Relaxed structures: NbNi2Sn

In NbNi2Sn, every Nb atom was replaced by Sc, Zr or Hf. Each began in the structure of NbNi2Sn, and the atoms and the lattice relaxed within its symmetry.

NbNi2Sn (Fm-3m), relaxed in GAM (VASP):
{"group": "Fm-3m", "cell": {"a": 6.188}, "sites": [["Nb", "4a", 0, 0, 0], ["Ni", "8c", 0.25, 0.25, 0.25], ["Sn", "4b", 0, 0, 0.5]]}

NbNi2Sn (Fm-3m), relaxed in optB86b-vdW (VASP):
{"group": "Fm-3m", "cell": {"a": 6.168}, "sites": [["Nb", "4a", 0, 0, 0], ["Ni", "8c", 0.25, 0.25, 0.25], ["Sn", "4b", 0, 0, 0.5]]}

NbNi2Sn (Fm-3m), relaxed in LAK (VASP):
{"group": "Fm-3m", "cell": {"a": 6.256}, "sites": [["Nb", "4a", 0, 0, 0], ["Ni", "8c", 0.25, 0.25, 0.25], ["Sn", "4b", 0, 0, 0.5]]}

ScNi2Sn (Fm-3m), relaxed in optB86b-vdW (VASP):
{"group": "Fm-3m", "cell": {"a": 6.22}, "sites": [["Ni", "8c", 0.25, 0.25, 0.25], ["Sc", "4a", 0, 0, 0], ["Sn", "4b", 0, 0, 0.5]]}

ScNi2Sn (Fm-3m), relaxed in LAK (VASP):
{"group": "Fm-3m", "cell": {"a": 6.308}, "sites": [["Ni", "8c", 0.25, 0.25, 0.25], ["Sc", "4a", 0, 0, 0], ["Sn", "4b", 0, 0, 0.5]]}

ZrNi2Sn (Fm-3m), relaxed in optB86b-vdW (VASP):
{"group": "Fm-3m", "cell": {"a": 6.272}, "sites": [["Ni", "8c", 0.25, 0.25, 0.25], ["Sn", "4b", 0, 0, 0.5], ["Zr", "4a", 0, 0, 0]]}

ZrNi2Sn (Fm-3m), relaxed in LAK (VASP):
{"group": "Fm-3m", "cell": {"a": 6.36}, "sites": [["Ni", "8c", 0.25, 0.25, 0.25], ["Sn", "4b", 0, 0, 0.5], ["Zr", "4a", 0, 0, 0]]}

HfNi2Sn (Fm-3m), relaxed in GAM (VASP):
{"group": "Fm-3m", "cell": {"a": 6.278}, "sites": [["Hf", "4a", 0, 0, 0], ["Ni", "8c", 0.25, 0.25, 0.25], ["Sn", "4b", 0, 0, 0.5]]}

HfNi2Sn (Fm-3m), relaxed in optB86b-vdW (VASP):
{"group": "Fm-3m", "cell": {"a": 6.238}, "sites": [["Hf", "4a", 0, 0, 0], ["Ni", "8c", 0.25, 0.25, 0.25], ["Sn", "4b", 0, 0, 0.5]]}

HfNi2Sn (Fm-3m), relaxed in LAK (VASP):
{"group": "Fm-3m", "cell": {"a": 6.312}, "sites": [["Hf", "4a", 0, 0, 0], ["Ni", "8c", 0.25, 0.25, 0.25], ["Sn", "4b", 0, 0, 0.5]]}

ZrNi2Sn (Fm-3m), held on the lattice of NbNi2Sn, spin-polarized, relaxed in r2SCAN (our DFT code):
{"group": "Fm-3m", "cell": {"a": 6.149}, "sites": [["Ni", "8c", 0.25, 0.25, 0.25], ["Sn", "4b", 0, 0, 0.5], ["Zr", "4a", 0, 0, 0]]}

ZrNi2Sn (Fm-3m), held on the lattice of NbNi2Sn, spin-polarized, relaxed in PBEsol (our DFT code):
{"group": "Fm-3m", "cell": {"a": 6.119}, "sites": [["Ni", "8c", 0.25, 0.25, 0.25], ["Sn", "4b", 0, 0, 0.5], ["Zr", "4a", 0, 0, 0]]}

ZrNi2Sn (Fm-3m), held on the lattice of NbNi2Sn, spin-polarized, relaxed in optB86b-vdW (VASP):
{"group": "Fm-3m", "cell": {"a": 6.168}, "sites": [["Ni", "8c", 0.25, 0.25, 0.25], ["Sn", "4b", 0, 0, 0.5], ["Zr", "4a", 0, 0, 0]]}

ZrNi2Sn (Fm-3m), held on the lattice of NbNi2Sn, spin-polarized, relaxed in LAK (VASP):
{"group": "Fm-3m", "cell": {"a": 6.257}, "sites": [["Ni", "8c", 0.25, 0.25, 0.25], ["Sn", "4b", 0, 0, 0.5], ["Zr", "4a", 0, 0, 0]]}
